Computed properties of Nb2PdNiZn2In2 (P-4m2)

This crystal was derived from Zr2PdNiCu2In2 (P-4m2) by replacing Cu by Zn, then replacing Zr by Nb.

Method
Structure relaxed by r2SCAN in a DFT program. Relaxed separately: PBEsol.

Computing times, on virtual CPUs of a shared AMD EPYC server
Method | k-points | One run
r2SCAN | 8×8×6 | 94 s on 1 CPU
PBEsol | 8×8×6 | 56 s on 1 CPU
r2SCAN+rVV10 | 8×8×6 | 53 s on 1 CPU
One run is the wall time to compute the 8-atom cell from scratch, at fixed geometry with those k-points, plus any analysis of its bands, orbitals and charges, which differs between methods.

The cell's proportions changed by 25% as it relaxed. A machine-learned potential finds that this structure, once disturbed, distorts and gains at least 16 meV per atom. The properties listed below are for a state with no moment on Ni. The density of states is a broadened average over interpolated bands, and can be 20% or more from the value at the Fermi level itself.

Structure
The crystal is tetragonal (P-4m2). Its primitive cell in JSON:
{"lattice_angstrom": [[4.2345, 0.0, 0.0], [0.0, 4.2345, 0.0], [0.0, 0.0, 7.243]], "species": ["Ni", "Zn", "Zn", "Nb", "Nb", "Pd", "In", "In"], "fractional": [[0.0, 0.0, 0.0], [0.5, 0.5, 0.0], [0.0, 0.0, 0.5], [0.0, 0.5, 0.2361], [0.5, 0.0, 0.7639], [0.5, 0.5, 0.5], [0.0, 0.5, 0.7585], [0.5, 0.0, 0.2415]]}

Properties
Formation energy (eV/atom): r2SCAN gives −0.034, PBEsol gives −0.027
Volume per atom (Å³): r2SCAN gives 16.23, PBEsol gives 15.95
Bulk modulus (GPa): PBEsol gives 146
Density of states at E_F (states/eV per atom): r2SCAN gives 0.78, PBEsol gives 0.86

It has no band gap in r2SCAN. The hybrid HSE06 in a DFT program has no result, as it relaxes the crystal to another structure. The hybrid HISS in a DFT program has no result, as it relaxes the crystal to another structure.

Stability
At 0 K, r2SCAN finds no imaginary vibration at the zone centre, though the machine-learned potential MACE-MPA-0 finds it unstable, with imaginary vibration in a supercell of 32 atoms (down to 61i cm⁻¹).